TaRuN2 (P321)

This crystal was derived from TaMoN2 (P321; itself made from TaN by substitution) by replacing Mo by Ru.

Structure relaxed by r2SCAN in a DFT program. Relaxed separately: the hybrid HSE06, PBEsol and the hybrid HSEsol+SOC.

Computing times, on virtual CPUs of a shared AMD EPYC server
Method | k-points | One run
r2SCAN | 7×7×6 | 45 s on 1 CPU
PBEsol | 7×7×6 | 28 s on 1 CPU
r2SCAN+SOC | 7×7×6 | 79 s on 2 CPUs
HSE06 | 7×7×6 | 69 s on 6 CPUs
HSEsol+SOC | 7×7×6 | 4.7 min on 16 CPUs
One run is the wall time to compute the 12-atom cell from scratch, at fixed geometry with those k-points, plus any analysis of its bands, orbitals and charges, which differs between methods.

A machine-learned potential finds that this structure, once disturbed, distorts and gains at least 76 meV per atom. HSE06 tends to make a metal's bands too wide and its moments too large, so a GGA is often nearer to measurement. HSEsol+SOC tends to make a metal's bands too wide and its moments too large, so a GGA is often nearer to measurement. HSEsol is HSE06's screened hybrid on PBEsol in place of PBE. The density of states is a broadened average over interpolated bands, and can be 20% or more from the value at the Fermi level itself.

Method | Formation energy (eV/atom) | Volume per atom (Å³) | Density of states within 0.4 eV of E_F (states/eV per atom) | Highest phonon at Γ (cm⁻¹)
r2SCAN | −0.364 | 11.06 | 0.50 | n/a
HSE06 | −0.269 | 10.89 | 0.31 | n/a
PBEsol | −0.377 | 10.89 | 0.55 | 660
HSEsol+SOC | n/a | 10.69 | 0.30 | n/a

It has no band gap in r2SCAN, and the states at the Fermi level are mainly Ru d and Ta d. It has none in HSE06 or HSEsol+SOC either.

At 0 K, PBEsol finds it unstable, with imaginary vibration at the zone centre (down to 171i cm⁻¹).

data_TaRuN2
_symmetry_space_group_name_H-M 'P321'
_symmetry_Int_Tables_number 150
_cell_length_a 5.2
_cell_length_b 5.2
_cell_length_c 5.666
_cell_angle_alpha 90
_cell_angle_beta 90
_cell_angle_gamma 120
loop_
_atom_site_label
_atom_site_fract_x
_atom_site_fract_y
_atom_site_fract_z
N1 0 0.3809 0
N2 0 0.3797 0.5
Ru1 0.6667 0.3333 0.2565
Ru2 0 0 0.5
Ta1 0 0 0
Ta2 0.3333 0.6667 0.2513